Relaxed structures: InAsF6

In InAsF6, every As atom was replaced by P or Sb. Each began in the structure of InAsF6, and the atoms and the lattice relaxed within its symmetry.

InAsF6 (R-3), relaxed in HSE06 (VASP):
{"group": "R-3", "cell": {"a": 7.653, "c": 7.821}, "sites": [["As", "3b", 0, 0, 0.5], ["F", "18f", 0.0806, 0.2118, 0.6298], ["In", "3a", 0, 0, 0]]}

InAsF6 (R-3), relaxed in PBEsol (GPAW):
{"group": "R-3", "cell": {"a": 7.546, "c": 7.444}, "sites": [["As", "3b", 0, 0, 0.5], ["F", "18f", 0.0773, 0.2167, 0.6389], ["In", "3a", 0, 0, 0]]}

InAsF6 (R-3), relaxed in r2SCAN (VASP):
{"group": "R-3", "cell": {"a": 7.396, "c": 7.53}, "sites": [["As", "3b", 0, 0, 0.5], ["F", "18f", 0.0583, 0.2146, 0.6354], ["In", "3a", 0, 0, 0]]}

InAsF6 (R-3), relaxed in mBEEF (VASP):
{"group": "R-3", "cell": {"a": 7.522, "c": 7.78}, "sites": [["As", "3b", 0, 0, 0.5], ["F", "18f", 0.0678, 0.2134, 0.6309], ["In", "3a", 0, 0, 0]]}

InPF6 (R-3), relaxed in HSE06 (VASP):
{"group": "R-3", "cell": {"a": 7.524, "c": 7.63}, "sites": [["F", "18f", 0.0761, 0.1999, 0.6228], ["In", "3a", 0, 0, 0], ["P", "3b", 0, 0, 0.5]]}

InPF6 (R-3), relaxed in PBEsol (GPAW):
{"group": "R-3", "cell": {"a": 7.43, "c": 7.334}, "sites": [["F", "18f", 0.0719, 0.2043, 0.6298], ["In", "3a", 0, 0, 0], ["P", "3b", 0, 0, 0.5]]}

InPF6 (R-3), relaxed in r2SCAN (VASP):
{"group": "R-3", "cell": {"a": 7.266, "c": 7.427}, "sites": [["F", "18f", 0.0549, 0.2029, 0.6266], ["In", "3a", 0, 0, 0], ["P", "3b", 0, 0, 0.5]]}

InPF6 (R-3), relaxed in mBEEF (VASP):
{"group": "R-3", "cell": {"a": 7.388, "c": 7.659}, "sites": [["F", "18f", 0.067, 0.2018, 0.6222], ["In", "3a", 0, 0, 0], ["P", "3b", 0, 0, 0.5]]}

InSbF6 (R-3), relaxed in HSE06 (VASP) (doubtful: two programs disagree under PBEsol):
{"group": "R-3", "cell": {"a": 7.762, "c": 8.081}, "sites": [["F", "18f", 0.0755, 0.2246, 0.6381], ["In", "3a", 0, 0, 0], ["Sb", "3b", 0, 0, 0.5]]}

InSbF6 (R-3), relaxed in PBEsol (GPAW) (doubtful: two programs disagree under PBEsol):
{"group": "R-3", "cell": {"a": 7.61, "c": 7.658}, "sites": [["F", "18f", 0.0671, 0.2269, 0.6467], ["In", "3a", 0, 0, 0], ["Sb", "3b", 0, 0, 0.5]]}

InSbF6 (R-3), relaxed in r2SCAN (VASP) (doubtful: two programs disagree under PBEsol):
{"group": "R-3", "cell": {"a": 7.521, "c": 7.727}, "sites": [["F", "18f", 0.0572, 0.2269, 0.6447], ["In", "3a", 0, 0, 0], ["Sb", "3b", 0, 0, 0.5]]}

InSbF6 (R-3), relaxed in mBEEF (VASP):
{"group": "R-3", "cell": {"a": 7.647, "c": 8.043}, "sites": [["F", "18f", 0.0652, 0.2251, 0.6383], ["In", "3a", 0, 0, 0], ["Sb", "3b", 0, 0, 0.5]]}

InSbF6 (R-3), held on the lattice of InAsF6, relaxed in HSE06 (VASP) (doubtful: two programs disagree under PBEsol):
{"group": "R-3", "cell": {"a": 7.651, "c": 7.82}, "sites": [["F", "18f", 0.0626, 0.2245, 0.6427], ["In", "3a", 0, 0, 0], ["Sb", "3b", 0, 0, 0.5]]}

InSbF6 (R-3), held on the lattice of InAsF6, relaxed in PBEsol (GPAW) (doubtful: two programs disagree under PBEsol):
{"group": "R-3", "cell": {"a": 7.528, "c": 7.453}, "sites": [["F", "18f", 0.0618, 0.2278, 0.6507], ["In", "3a", 0, 0, 0], ["Sb", "3b", 0, 0, 0.5]]}

InSbF6 (R-3), held on the lattice of InAsF6, relaxed in r2SCAN (VASP) (doubtful: two programs disagree under PBEsol):
{"group": "R-3", "cell": {"a": 7.396, "c": 7.529}, "sites": [["F", "18f", 0.0531, 0.2289, 0.6485], ["In", "3a", 0, 0, 0], ["Sb", "3b", 0, 0, 0.5]]}

InSbF6 (R-3), held on the lattice of InAsF6, relaxed in mBEEF (VASP):
{"group": "R-3", "cell": {"a": 7.516, "c": 7.785}, "sites": [["F", "18f", 0.0549, 0.2256, 0.643], ["In", "3a", 0, 0, 0], ["Sb", "3b", 0, 0, 0.5]]}
